Relaxed structures: PdAsSe

Films of PdAsSe with (110) faces were cut to different thicknesses. Each has the bulk's composition, and bare surfaces. The in-plane lattice was held at the bulk's, and all atoms relaxed.

PdAsSe (P213), relaxed in r2SCAN:
{"group": "P2_13", "cell": {"a": 6.143}, "sites": [["As", "4a", 0.1152, 0.8848, 0.3848], ["Pd", "4a", 0.0077, 0.0077, 0.0077], ["Se", "4a", 0.113, 0.613, 0.887]]}

The (110) surface of PdAsSe (P213), 4.3 Å film, relaxed in r2SCAN:
12
Lattice="6.1436 0 0 0 8.6883 0 0 0 17.1332" pbc="T T F"
Se 2.463 4.944 6.757
Se 3.666 0.845 7.04
As 4.123 3.564 7.666
Pd 0.186 4.525 7.808
Pd 5.882 0.277 8.212
As 5.182 6.674 8.377
As 2.111 8.531 8.756
Pd 2.81 6.239 8.921
Pd 3.258 1.991 9.325
As 1.051 2.952 9.467
Se 0.595 5.671 10.094
Se 5.535 1.572 10.376

The (110) surface of PdAsSe (P213), 4.3 Å film, relaxed in PBEsol:
12
Lattice="6.0776 0 0 0 8.595 0 0 0 17.1332" pbc="T T F"
Se 2.421 4.888 6.697
Se 3.662 0.917 7.045
As 4.097 3.533 7.692
Pd 0.219 4.489 7.771
Pd 5.775 0.313 8.293
As 5.099 6.594 8.376
Pd 2.736 6.133 8.841
As 2.06 8.448 8.757
Pd 3.258 1.957 9.363
As 1.058 2.913 9.442
Se 0.623 5.529 10.088
Se 5.459 1.558 10.436

The (110) surface of PdAsSe (P213), 8.6 Å film, relaxed in r2SCAN:
24
Lattice="6.1436 0 0 0 8.6883 0 0 0 21.4312" pbc="T T F"
Se 3.911 0.07 6.458
Se 2.363 5.302 7.454
As 3.852 3.443 7.607
Pd 0.02 8.634 7.58
Pd 6.096 4.431 7.808
As 2.441 0.056 8.274
As 5.32 6.594 8.578
Se 5.425 1.196 9.643
Pd 3.057 2.178 9.623
Pd 3.039 6.638 9.592
As 0.706 3.116 9.691
Se 0.632 6.538 10.553
Se 3.704 4.322 10.878
As 3.777 7.745 11.74
Se 2.353 0.976 11.788
Pd 6.11 4.223 11.839
Pd 6.129 8.682 11.808
As 2.249 4.266 12.853
As 5.513 2.116 13.157
Pd 3.024 6.43 13.624
As 0.78 7.418 13.824
Pd 3.092 2.226 13.851
Se 5.435 5.559 13.977
Se 0.84 2.102 14.973

The (110) surface of PdAsSe (P213), 8.6 Å film, relaxed in PBEsol:
24
Lattice="6.0776 0 0 0 8.595 0 0 0 21.4312" pbc="T T F"
Se 3.899 0.145 6.501
Se 2.332 5.262 7.471
As 3.828 3.371 7.632
Pd 0.028 8.567 7.612
Pd 6.05 4.383 7.807
As 2.404 0.051 8.329
As 5.236 6.521 8.562
Pd 2.988 6.536 9.612
Se 5.352 1.162 9.656
Pd 3.023 2.152 9.653
As 0.707 3.105 9.702
Se 0.618 6.454 10.568
Se 3.657 4.29 10.863
As 3.745 7.638 11.73
Se 2.314 0.987 11.775
Pd 6.027 4.208 11.819
Pd 6.062 8.592 11.778
As 2.197 4.223 12.87
As 5.443 2.097 13.102
Pd 3.011 6.36 13.625
Pd 3.067 2.176 13.819
As 0.789 7.373 13.8
Se 5.371 5.482 13.96
Se 0.86 2.003 14.93

The (110) surface of PdAsSe (P213), 12.9 Å film, relaxed in r2SCAN:
36
Lattice="6.1436 0 0 0 8.6883 0 0 0 25.7292" pbc="T T F"
Se 3.933 0.063 6.459
Se 2.35 5.304 7.441
As 3.836 3.432 7.555
Pd 0.033 8.655 7.576
Pd 6.076 4.439 7.773
As 2.456 0.079 8.276
As 5.314 6.61 8.548
Pd 3.082 2.194 9.614
As 0.749 3.128 9.634
Pd 3.035 6.665 9.58
Se 5.45 1.202 9.65
Se 0.635 6.571 10.544
Se 3.762 4.383 10.809
Se 2.356 0.99 11.806
Pd 0.055 4.29 11.769
As 3.741 7.711 11.763
Pd 6.073 0.004 11.86
As 2.357 4.337 12.775
As 5.429 2.179 12.954
Se 5.427 5.527 13.923
Pd 3.001 6.513 13.869
Pd 3.126 2.227 13.96
As 0.669 7.494 13.966
Se 0.691 2.134 14.92
Se 3.706 8.634 15.185
As 3.821 3.388 16.095
Pd 0.011 4.322 16.115
Se 2.378 5.314 16.079
Pd 6.107 8.54 16.15
As 2.242 8.594 17.181
As 5.528 6.437 17.453
Pd 3.004 2.078 17.956
As 0.764 3.084 18.174
Pd 3.105 6.55 18.153
Se 5.421 1.212 18.289
Se 0.861 6.453 19.27

The (110) surface of PdAsSe (P213), 12.9 Å film, relaxed in PBEsol:
36
Lattice="6.0776 0 0 0 8.595 0 0 0 25.7292" pbc="T T F"
Se 3.921 0.123 6.521
Se 2.317 5.259 7.491
As 3.812 3.35 7.609
Pd 0.045 8.594 7.629
Pd 6.026 4.386 7.807
As 2.421 0.079 8.349
As 5.224 6.54 8.541
Pd 2.985 6.567 9.617
Se 5.377 1.158 9.694
Pd 3.056 2.161 9.678
As 0.755 3.105 9.669
Se 0.624 6.49 10.57
Se 3.733 4.341 10.805
Se 2.313 0.992 11.822
Pd 0.041 4.262 11.777
As 3.711 7.602 11.772
Pd 6.019 8.591 11.859
As 2.318 4.287 12.799
As 5.356 2.159 12.931
Se 5.352 5.454 13.907
Pd 2.98 6.45 13.87
Pd 3.08 2.184 13.953
As 0.672 7.439 13.958
Se 0.694 2.106 14.924
Se 3.662 8.552 15.159
Se 2.338 5.288 16.035
As 3.794 3.341 16.06
Pd 0.017 4.285 16.051
Pd 6.024 8.474 16.112
As 2.186 8.502 17.188
As 5.459 6.367 17.381
Pd 2.987 2.06 17.922
As 0.774 3.096 18.121
Pd 3.084 6.448 18.1
Se 5.355 1.187 18.238
Se 0.882 6.323 19.208
